Pb2CSi (P-4m2)

This crystal was derived from Sn2GeSi (P-4m2; itself made from Si by substitution) by replacing Ge by C, then replacing Sn by Pb.

How was it computed?
Structure relaxed by r2SCAN in the program VASP. Relaxed separately: PBEsol (VASP), the machine-learned potential PET-OMAD-S and LDA (GPAW).

Computing times, on virtual CPUs of a shared Intel Xeon server
Method | k-points | One run
r2SCAN (VASP) | 10×10×7 | not given
r2SCAN (GPAW) | 10×10×7 | 2 min on 6 CPUs
PBEsol (VASP) | 10×10×7 | not given
LDA (GPAW) | 10×10×7 | 72 s on 2 CPUs
r2SCAN+D3(BJ) (VASP) | 10×10×7 | not given
PET-OMAD-S | n/a | under 1 s on 1 CPU
One run is the wall time to compute the 4-atom cell from scratch, at fixed geometry with those k-points, plus any analysis of its bands, orbitals and charges, which differs between methods.

The formation energy's elemental references include diamond-cubic C. The density of states is a broadened average over interpolated bands, and can be 20% or more from the value at the Fermi level itself.

Where are the atoms?
data_Pb2CSi
_symmetry_space_group_name_H-M 'P-4m2'
_symmetry_Int_Tables_number 115
_cell_length_a 4.067
_cell_length_b 4.067
_cell_length_c 5.847
_cell_angle_alpha 90
_cell_angle_beta 90
_cell_angle_gamma 90
loop_
_atom_site_label
_atom_site_fract_x
_atom_site_fract_y
_atom_site_fract_z
Si1 0.5 0.5 0.5
C1 0 0 0
Pb1 0 0.5 0.2158

What is known of its stability?
At 0 K, PET-OMAD-S finds no imaginary vibration in a supercell of 32 atoms. In r2SCAN it is unstable against its elements.

What does the calculation predict?
Property | Method and value
Formation energy (eV/atom) | r2SCAN gives 1.035, PBEsol gives 1.099, PET-OMAD-S gives 1.101, LDA gives 1.093
Volume per atom (Å³) | r2SCAN gives 24.18, PBEsol gives 23.81, PET-OMAD-S gives 23.59, LDA gives 23.01
Bulk modulus (GPa) | PET-OMAD-S gives 62
Density of states within 0.4 eV of E_F (states/eV per atom) | r2SCAN gives 0.22, PBEsol gives 0.27, LDA gives 0.25

It has no band gap in r2SCAN.